Relaxed structures: MgLa2

In MgLa2, every Mg atom was replaced by Al, Sc or Zn. Each began in the structure of MgLa2, and the atoms and the lattice relaxed within its symmetry.

MgLa2 (C2/c), relaxed in PBEsol:
{"group": "C2/c", "cell": {"a": 10.455, "b": 6.219, "c": 6.578, "beta": 121.16}, "sites": [["La", "8f", 0.1684, 0.0879, 0.7517], ["Mg", "4e", 0, 0.4168, 0.25]]}

ScLa2 (C2/c), relaxed in PBEsol:
{"group": "C2/c", "cell": {"a": 10.679, "b": 6.164, "c": 6.694, "beta": 123.0}, "sites": [["La", "8f", 0.1699, 0.0888, 0.2361], ["Sc", "4e", 0, 0.4321, 0.75]]}

ZnLa2 (C2/c), held on the lattice of MgLa2, relaxed in PBEsol:
{"group": "C2/c", "cell": {"a": 10.455, "b": 6.219, "c": 6.578, "beta": 121.16}, "sites": [["La", "8f", 0.1696, 0.1556, 0.7123], ["Zn", "4e", 0, 0.424, 0.25]]}
